Crystal record: PdPtNi3GeSi3 (Pm)

This crystal was derived from Pd2Ni3GeSi3 (Amm2; itself made from PdNiSi by substitution) by replacing 50% of the Pd by Pt in an ordered pattern.

r2SCAN: meta-GGA DFT (VASP), gave the structure
PBEsol: plane-wave DFT (VASP), relaxed for itself
PET-OMat-S: machine-learned potential, relaxed for itself

Computing times, on virtual CPUs of a shared Intel Xeon server
Method | k-points | One run
r2SCAN (VASP) | 8×6×6 | 3.7 min on 8 CPUs
PBEsol (VASP) | 8×6×6 | 2.5 min on 2 CPUs
LAK (VASP) | 8×6×6 | 6.2 min on 6 CPUs
PET-OMat-S | n/a | under 1 s on 1 CPU
One run is the wall time to compute the 9-atom cell from scratch, at fixed geometry with those k-points, plus any analysis of its bands, orbitals and charges, which differs between methods.

The properties listed below are for a state with no moment on Ni. Optical values are for the mean permittivity over polarisations, from direct transitions, broadened by 0.1 eV or more, and lack excitons, local fields and phonons. They have a k-mesh of their own (14×10×10), which can leave them a few per cent off. Free electrons have Gaussian fillings of 0.2 eV here, and an assumed damping of 0.1 eV. In tests on known metals, the reflectance of orange or red light was typically 5 points off, but up to 30 in coloured ones such as copper and gold. In tests on known crystals, the index and extinction at 193 nm were typically 0.1 off, and at times 0.6. The k-mesh alone can make changes of about 3% in the density of states, so its trend here is hardly resolved.

The crystal is monoclinic (Pm). Its primitive cell in POSCAR format:
PdPtNi3GeSi3
1.0
3.5473 0 0
0 5.4196 3.0607
0 -5.402 3.0295
Si Ni Ge Pt Pd
3 3 1 1 1
Direct
0 0.6901 0.3381
0 0.3284 0.6818
0.5 0.9787 0.9779
0 0.0068 0.2448
0 0.7228 0.7276
0 0.2533 0.0132
0.5 0.3999 0.3957
0.5 0.0151 0.6058
0.5 0.6048 0.0151

Formation energy (eV/atom): r2SCAN gives −0.353, PBEsol gives −0.462, PET-OMat-S gives −0.395
Volume per atom (Å³): r2SCAN gives 12.99, PBEsol gives 12.86, PET-OMat-S gives 13.28
Reflectance at 589 nm (%): r2SCAN gives 58.6, PBEsol gives 58.7
Refractive index at 589 nm: r2SCAN gives 3.03, PBEsol gives 2.95
Extinction coefficient at 193 nm: r2SCAN gives 2.23, PBEsol gives 2.39
Bulk modulus (GPa): PET-OMat-S gives 159

It has no band gap in r2SCAN. VdW-DF2 in the program VASP disagrees on the volume per atom, giving 14.63 Å³.

At 0 K, PET-OMat-S finds no imaginary vibration in a supercell of 18 atoms. Its r2SCAN energy of mixing from Pd2Ni3GeSi3 and Pt2Ni3GeSi3 in the Amm2 structure is −5 meV/atom.